Relaxed structures: TaNbPt2S6Se2

Biaxial strain was applied to TaNbPt2S6Se2 in the (001) plane. Positive strain is tensile. Indices refer to the conventional cell of the ordered crystal (Cm). The atoms and the rest of the lattice relaxed, so that the only stress is the imposed one.

TaNbPt2S6Se2 (Cm), relaxed in rVV10:
{"group": "Cm", "cell": {"a": 11.479, "b": 7.068, "c": 8.234, "beta": 132.91}, "sites": [["Nb", "2a", 0.4806, 0, 0.4398], ["Pt", "4b", 0.2594, 0.2496, 0.0292], ["S", "2a", 0.1977, 0, 0.1631], ["S", "2a", 0.2, 0.5, 0.1658], ["S", "2a", 0.2717, 0.5, 0.8398], ["S", "2a", 0.2718, 0, 0.84], ["S", "4b", 0.0905, 0.2482, 0.3691], ["Se", "4b", 0.4477, 0.2501, 0.6555], ["Ta", "2a", 0.483, 0.5, 0.4438]]}

TaNbPt2S6Se2 (Cm), -1.5% biaxial strain in the (001) plane, relaxed in rVV10:
{"group": "Cm", "cell": {"a": 11.308, "b": 6.962, "c": 8.249, "beta": 132.46}, "sites": [["Nb", "2a", 0.4801, 0, 0.4403], ["Pt", "4b", 0.2599, 0.2497, 0.0292], ["S", "2a", 0.195, 0, 0.1615], ["S", "2a", 0.1974, 0.5, 0.1644], ["S", "2a", 0.273, 0.5, 0.8392], ["S", "2a", 0.2731, 0, 0.8392], ["S", "4b", 0.0943, 0.2485, 0.3712], ["Se", "4b", 0.4451, 0.2501, 0.6553], ["Ta", "2a", 0.4827, 0.5, 0.4442]]}

TaNbPt2S6Se2 (Cm), -1.5% biaxial strain in the (001) plane, relaxed in r2SCAN+D3(BJ):
{"group": "Cm", "cell": {"a": 11.244, "b": 6.851, "c": 8.159, "beta": 133.1}, "sites": [["Nb", "2a", 0.0192, 0, 0.5585], ["Pt", "4b", 0.2407, 0.2497, 0.9707], ["S", "2a", 0.2262, 0.5, 0.1577], ["S", "2a", 0.2263, 0, 0.1578], ["S", "2a", 0.3027, 0.5, 0.8373], ["S", "2a", 0.3052, 0, 0.8403], ["S", "4b", 0.4083, 0.2483, 0.6318], ["Se", "4b", 0.0529, 0.2502, 0.3445], ["Ta", "2a", 0.0167, 0.5, 0.5546]]}

TaNbPt2S6Se2 (Cm), -1.5% biaxial strain in the (001) plane, relaxed in HSE06+D3(BJ):
{"group": "Cm", "cell": {"a": 10.679, "b": 6.757, "c": 7.885, "beta": 131.66}, "sites": [["Nb", "2a", 0.0184, 0, 0.5605], ["Pt", "4b", 0.2406, 0.2498, 0.9695], ["S", "2a", 0.2248, 0, 0.1606], ["S", "2a", 0.2249, 0.5, 0.1609], ["S", "2a", 0.3103, 0.5, 0.8398], ["S", "2a", 0.3112, 0, 0.841], ["S", "4b", 0.3941, 0.2489, 0.6246], ["Se", "4b", 0.0621, 0.2497, 0.3459], ["Ta", "2a", 0.017, 0.5, 0.5572]]}

TaNbPt2S6Se2 (Cm), -3% biaxial strain in the (001) plane, relaxed in rVV10:
{"group": "Cm", "cell": {"a": 11.135, "b": 6.856, "c": 8.269, "beta": 131.97}, "sites": [["Nb", "2a", 0.4796, 0, 0.4412], ["Pt", "4b", 0.2609, 0.2497, 0.0294], ["S", "2a", 0.1924, 0, 0.1605], ["S", "2a", 0.195, 0.5, 0.1635], ["S", "2a", 0.2743, 0.5, 0.8381], ["S", "2a", 0.2744, 0, 0.8379], ["S", "4b", 0.097, 0.2487, 0.3717], ["Se", "4b", 0.4431, 0.2501, 0.6559], ["Ta", "2a", 0.4822, 0.5, 0.4449]]}

TaNbPt2S6Se2 (Cm), -3% biaxial strain in the (001) plane, relaxed in r2SCAN+D3(BJ):
{"group": "Cm", "cell": {"a": 11.072, "b": 6.747, "c": 8.17, "beta": 132.65}, "sites": [["Nb", "2a", 0.0387, 0.5, 0.558], ["Pt", "4b", 0.2303, 0.2503, 0.9705], ["S", "2a", 0.0329, 0, 0.838], ["S", "2a", 0.0334, 0.5, 0.8411], ["S", "2a", 0.4335, 0, 0.1587], ["S", "2a", 0.4337, 0.5, 0.1591], ["S", "4b", 0.2257, 0.2485, 0.6299], ["Se", "4b", 0.2891, 0.2502, 0.3449], ["Ta", "2a", 0.0374, 0, 0.5543]]}

TaNbPt2S6Se2 (Cm), -3% biaxial strain in the (001) plane, relaxed in HSE06+D3(BJ):
{"group": "Cm", "cell": {"a": 10.515, "b": 6.654, "c": 7.913, "beta": 131.22}, "sites": [["Nb", "2a", 0.0188, 0, 0.559], ["Pt", "4b", 0.2388, 0.2498, 0.9686], ["S", "2a", 0.2238, 0, 0.1624], ["S", "2a", 0.2239, 0.5, 0.1626], ["S", "2a", 0.3126, 0.5, 0.8406], ["S", "2a", 0.3138, 0, 0.8419], ["S", "4b", 0.392, 0.2492, 0.6247], ["Se", "4b", 0.064, 0.2497, 0.3453], ["Ta", "2a", 0.0174, 0.5, 0.5561]]}

TaNbPt2S6Se2 (Cm), -4.5% biaxial strain in the (001) plane, relaxed in rVV10:
{"group": "Cm", "cell": {"a": 10.963, "b": 6.75, "c": 8.273, "beta": 131.3}, "sites": [["Nb", "2a", 0.4632, 0.5, 0.4422], ["Pt", "4b", 0.2677, 0.2503, 0.0299], ["S", "2a", 0.0612, 0.5, 0.8368], ["S", "2a", 0.0616, 0, 0.8372], ["S", "2a", 0.4694, 0.5, 0.1594], ["S", "2a", 0.4698, 0, 0.1626], ["S", "4b", 0.2726, 0.2489, 0.372], ["Se", "4b", 0.2151, 0.2501, 0.6562], ["Ta", "2a", 0.4641, 0, 0.4457]]}

TaNbPt2S6Se2 (Cm), -4.5% biaxial strain in the (001) plane, relaxed in r2SCAN+D3(BJ):
{"group": "Cm", "cell": {"a": 10.902, "b": 6.642, "c": 8.117, "beta": 131.62}, "sites": [["Nb", "2a", 0.0374, 0.5, 0.557], ["Pt", "4b", 0.2309, 0.2503, 0.97], ["S", "2a", 0.0313, 0, 0.8389], ["S", "2a", 0.0317, 0.5, 0.842], ["S", "2a", 0.4358, 0, 0.1599], ["S", "2a", 0.4361, 0.5, 0.1605], ["S", "4b", 0.2281, 0.2488, 0.6292], ["Se", "4b", 0.2867, 0.2502, 0.3449], ["Ta", "2a", 0.0364, 0, 0.5535]]}

TaNbPt2S6Se2 (Cm), -4.5% biaxial strain in the (001) plane, relaxed in HSE06+D3(BJ):
{"group": "Cm", "cell": {"a": 10.354, "b": 6.551, "c": 7.923, "beta": 130.57}, "sites": [["Nb", "2a", 0.0383, 0.5, 0.5576], ["Pt", "4b", 0.2307, 0.2502, 0.9678], ["S", "2a", 0.0265, 0, 0.8413], ["S", "2a", 0.0266, 0.5, 0.8427], ["S", "2a", 0.4409, 0, 0.1641], ["S", "2a", 0.4411, 0.5, 0.1641], ["S", "4b", 0.2347, 0.2493, 0.6249], ["Se", "4b", 0.2793, 0.2498, 0.3449], ["Ta", "2a", 0.0371, 0, 0.5549]]}

TaNbPt2S6Se2 (Cm), -4.5% biaxial strain in the (001) plane, other dimensions held, relaxed in rVV10:
{"group": "Cm", "cell": {"a": 10.964, "b": 6.75, "c": 8.063, "beta": 131.59}, "sites": [["Nb", "2a", 0.021, 0, 0.5586], ["Pt", "4b", 0.237, 0.2498, 0.9687], ["S", "2a", 0.2231, 0.5, 0.1655], ["S", "2a", 0.2233, 0, 0.1657], ["S", "2a", 0.3088, 0.5, 0.8367], ["S", "2a", 0.3108, 0, 0.8391], ["S", "4b", 0.4011, 0.2489, 0.6311], ["Se", "4b", 0.0589, 0.2501, 0.3396], ["Ta", "2a", 0.0191, 0.5, 0.5557]]}

TaNbPt2S6Se2 (Cm), -4.5% biaxial strain in the (001) plane, other dimensions held, relaxed in r2SCAN+D3(BJ):
{"group": "Cm", "cell": {"a": 10.901, "b": 6.642, "c": 8.001, "beta": 132.34}, "sites": [["Nb", "2a", 0.0196, 0, 0.5579], ["Pt", "4b", 0.2387, 0.2498, 0.9689], ["S", "2a", 0.2227, 0.5, 0.1615], ["S", "2a", 0.2231, 0, 0.162], ["S", "2a", 0.309, 0.5, 0.8382], ["S", "2a", 0.3111, 0, 0.8407], ["S", "4b", 0.4011, 0.2488, 0.6314], ["Se", "4b", 0.0586, 0.2503, 0.3421], ["Ta", "2a", 0.0177, 0.5, 0.5551]]}

TaNbPt2S6Se2 (Cm), -4.5% biaxial strain in the (001) plane, other dimensions held, relaxed in HSE06+D3(BJ):
{"group": "Cm", "cell": {"a": 10.354, "b": 6.551, "c": 7.706, "beta": 130.8}, "sites": [["Nb", "2a", 0.4802, 0, 0.442], ["Pt", "4b", 0.264, 0.2498, 0.0331], ["S", "2a", 0.1829, 0, 0.158], ["S", "2a", 0.1836, 0.5, 0.1588], ["S", "2a", 0.2792, 0, 0.8335], ["S", "2a", 0.2793, 0.5, 0.8335], ["S", "4b", 0.1085, 0.2494, 0.3717], ["Se", "4b", 0.4343, 0.2498, 0.6601], ["Ta", "2a", 0.4812, 0.5, 0.4443]]}
